Crystal record: InB2P3 (Imm2)

This crystal was modelled from InGa2P3 (Imm2; itself made from GaP by substitution) by replacing Ga by B.

Method
Structure relaxed by PBEsol in the program VASP. Relaxed separately: the machine-learned potential MACE-MPA-0.

Computing times, on virtual CPUs of a shared server
Method | k-points | One run
PBEsol (VASP) | 9×9×9 | 3.3 min on 1 CPU
MACE-MPA-0 | n/a | under 1 s on 1 CPU
One run is the wall time to compute the 6-atom cell from scratch, at fixed geometry with those k-points, plus any analysis of its bands, orbitals and charges, which differs between methods.

The density of states is a broadened average over interpolated bands, and can be 20% or more from the value at the Fermi level itself. The formation energy's elemental references include orthorhombic P.

Structure
Orthorhombic, Imm2 (No. 44), with a = 3.408 Å, b = 10.453 Å, c = 5.087 Å
P 4d (0, 0.1961, 0.711), 2b (1/2, 0, 0.341)
B 4d (0, 0.3261, 0.997)
In 2a (0, 0, 0.991)

Stability
At 0 K, MACE-MPA-0 finds no imaginary vibration in a supercell of 24 atoms.

Properties
Property | Method and value
Formation energy (eV/atom) | PBEsol gives −0.115, MACE-MPA-0 gives −0.039
Volume per atom (Å³) | PBEsol gives 15.10, MACE-MPA-0 gives 15.30
Bulk modulus (GPa) | MACE-MPA-0 gives 101
Density of states at E_F (states/eV per atom) | PBEsol gives 0.06

It has no band gap in PBEsol.